Relaxed structures: Li3CeBi2

In Li3CeBi2, every Li atom was replaced by Na, Cu or Ag. Each began in the structure of Li3CeBi2, and the atoms and the lattice relaxed within its symmetry.

Li3CeBi2 (P-3m1), spin-polarized, relaxed in LDA (VASP):
{"group": "P-3m1", "cell": {"a": 4.579, "c": 7.281}, "sites": [["Bi", "2d", "1/3", "2/3", 0.7526], ["Ce", "1b", 0, 0, 0.5], ["Li", "1a", 0, 0, 0], ["Li", "2d", "1/3", "2/3", 0.1482]]}

Cu3CeBi2 (P-3m1), spin-polarized, unstable to distortion according to a learned potential, relaxed in LDA (VASP):
{"group": "P-3m1", "cell": {"a": 4.343, "c": 7.282}, "sites": [["Bi", "2d", "1/3", "2/3", 0.7557], ["Ce", "1b", 0, 0, 0.5], ["Cu", "1a", 0, 0, 0], ["Cu", "2d", "1/3", "2/3", 0.1276]]}

Cu3CeBi2 (P-3m1), spin-polarized, unstable to distortion according to a learned potential, relaxed in r2SCAN (our DFT code):
{"group": "P-3m1", "cell": {"a": 4.425, "c": 7.565}, "sites": [["Bi", "2d", "1/3", "2/3", 0.7583], ["Ce", "1b", 0, 0, 0.5], ["Cu", "1a", 0, 0, 0], ["Cu", "2d", "1/3", "2/3", 0.1194]]}

Cu3CeBi2 (P-3m1), spin-polarized, unstable to distortion according to a learned potential, relaxed in HSE06 (our DFT code):
{"group": "P-3m1", "cell": {"a": 4.468, "c": 7.512}, "sites": [["Bi", "2d", "1/3", "2/3", 0.7573], ["Ce", "1b", 0, 0, 0.5], ["Cu", "1a", 0, 0, 0], ["Cu", "2d", "1/3", "2/3", 0.1263]]}

Cu3CeBi2 (P-3m1), spin-polarized, unstable to distortion according to a learned potential, relaxed in HISS (our DFT code):
{"group": "P-3m1", "cell": {"a": 4.467, "c": 7.535}, "sites": [["Bi", "2d", "1/3", "2/3", 0.7587], ["Ce", "1b", 0, 0, 0.5], ["Cu", "1a", 0, 0, 0], ["Cu", "2d", "1/3", "2/3", 0.1252]]}

Ag3CeBi2 (P-3m1), spin-polarized, relaxed in LDA (VASP):
{"group": "P-3m1", "cell": {"a": 4.663, "c": 7.249}, "sites": [["Ag", "1a", 0, 0, 0], ["Ag", "2d", "1/3", "2/3", 0.1423], ["Bi", "2d", "1/3", "2/3", 0.7298], ["Ce", "1b", 0, 0, 0.5]]}

Ag3CeBi2 (P-3m1), spin-polarized, relaxed in r2SCAN (our DFT code):
{"group": "P-3m1", "cell": {"a": 4.77, "c": 7.617}, "sites": [["Ag", "1a", 0, 0, 0], ["Ag", "2d", "1/3", "2/3", 0.1336], ["Bi", "2d", "1/3", "2/3", 0.733], ["Ce", "1b", 0, 0, 0.5]]}

Ag3CeBi2 (P-3m1), spin-polarized, relaxed in HSE06 (our DFT code):
{"group": "P-3m1", "cell": {"a": 4.787, "c": 7.552}, "sites": [["Ag", "1a", 0, 0, 0], ["Ag", "2d", "1/3", "2/3", 0.1407], ["Bi", "2d", "1/3", "2/3", 0.7332], ["Ce", "1b", 0, 0, 0.5]]}

Ag3CeBi2 (P-3m1), spin-polarized, relaxed in HISS (our DFT code):
{"group": "P-3m1", "cell": {"a": 4.781, "c": 7.576}, "sites": [["Ag", "1a", 0, 0, 0], ["Ag", "2d", "1/3", "2/3", 0.139], ["Bi", "2d", "1/3", "2/3", 0.7342], ["Ce", "1b", 0, 0, 0.5]]}
